Relaxed structures: Sc2ZrAlC

In Sc2ZrAlC, a fraction x of the C atoms was replaced by Si. Every composition used one cell of 10 atoms with 2 of these sites, and the atoms and the lattice relaxed.

Sc2ZrAlC (P4/mmm), relaxed in PBEsol (VASP):
{"group": "P4/mmm", "cell": {"a": 4.44, "c": 4.518}, "sites": [["Al", "1c", 0.5, 0.5, 0], ["C", "1b", 0, 0, 0.5], ["Sc", "2e", 0, 0.5, 0.5], ["Zr", "1a", 0, 0, 0]]}

Sc2ZrAlC (P4/mmm), relaxed in GAM (VASP):
{"group": "P4/mmm", "cell": {"a": 4.454, "c": 4.523}, "sites": [["Al", "1c", 0.5, 0.5, 0], ["C", "1b", 0, 0, 0.5], ["Sc", "2e", 0, 0.5, 0.5], ["Zr", "1a", 0, 0, 0]]}

Sc2ZrAlC (P4/mmm), relaxed in LDA (SIESTA):
{"group": "P4/mmm", "cell": {"a": 4.4, "c": 4.493}, "sites": [["Al", "1c", 0.5, 0.5, 0], ["C", "1b", 0, 0, 0.5], ["Sc", "2e", 0, 0.5, 0.5], ["Zr", "1a", 0, 0, 0]]}

Sc4Zr2Al2SiC (I4/mmm), relaxed in PBEsol (VASP):
{"group": "I4/mmm", "cell": {"a": 6.576, "c": 9.47}, "sites": [["Al", "4d", 0, 0.5, 0.25], ["C", "2b", 0, 0, 0.5], ["Sc", "8h", 0.2353, 0.2353, 0.5], ["Si", "2a", 0, 0, 0], ["Zr", "4e", 0, 0, 0.2644]]}

Sc4Zr2Al2SiC (I4/mmm), relaxed in GAM (VASP):
{"group": "I4/mmm", "cell": {"a": 6.546, "c": 9.431}, "sites": [["Al", "4d", 0, 0.5, 0.25], ["C", "2b", 0, 0, 0.5], ["Sc", "8h", 0.238, 0.238, 0.5], ["Si", "2a", 0, 0, 0], ["Zr", "4e", 0, 0, 0.262]]}

Sc4Zr2Al2SiC (I4/mmm), relaxed in LDA (SIESTA):
{"group": "I4/mmm", "cell": {"a": 6.513, "c": 9.406}, "sites": [["Al", "4d", 0, 0.5, 0.25], ["C", "2b", 0, 0, 0.5], ["Sc", "8h", 0.2354, 0.2354, 0.5], ["Si", "2a", 0, 0, 0], ["Zr", "4e", 0, 0, 0.2641]]}

Sc2ZrAlSi (P4/mmm), relaxed in r2SCAN (VASP):
{"group": "P4/mmm", "cell": {"a": 4.912, "c": 4.977}, "sites": [["Al", "1c", 0.5, 0.5, 0], ["Sc", "2e", 0, 0.5, 0.5], ["Si", "1b", 0, 0, 0.5], ["Zr", "1a", 0, 0, 0]]}

Sc2ZrAlSi (P4/mmm), relaxed in PBEsol (VASP):
{"group": "P4/mmm", "cell": {"a": 4.865, "c": 4.946}, "sites": [["Al", "1c", 0.5, 0.5, 0], ["Sc", "2e", 0, 0.5, 0.5], ["Si", "1b", 0, 0, 0.5], ["Zr", "1a", 0, 0, 0]]}
